Relaxed structures: GaN

Biaxial strain was applied to GaN in the (0001) plane. Positive strain is tensile. The atoms and the rest of the lattice relaxed, so that the only stress is the imposed one.

GaN (P63mc), -1.5% biaxial strain in the (0001) plane, relaxed in PBE:
{"group": "P6_3mc", "cell": {"a": 3.17, "c": 5.279}, "sites": [["Ga", "2b", "1/3", "2/3", 0.0059], ["N", "2b", "1/3", "2/3", 0.3791]]}

GaN (P63mc), -0.75% biaxial strain in the (0001) plane, relaxed in PBE:
{"group": "P6_3mc", "cell": {"a": 3.194, "c": 5.261}, "sites": [["Ga", "2b", "1/3", "2/3", 0.005], ["N", "2b", "1/3", "2/3", 0.38]]}

GaN (P63mc), +0.75% biaxial strain in the (0001) plane, relaxed in PBE:
{"group": "P6_3mc", "cell": {"a": 3.243, "c": 5.226}, "sites": [["Ga", "2b", "1/3", "2/3", 0.0033], ["N", "2b", "1/3", "2/3", 0.3817]]}

GaN (P63mc), +1.5% biaxial strain in the (0001) plane, other dimensions held, relaxed in PBE:
{"group": "P6_3mc", "cell": {"a": 3.267, "c": 5.243}, "sites": [["Ga", "2b", "1/3", "2/3", 0.003], ["N", "2b", "1/3", "2/3", 0.382]]}
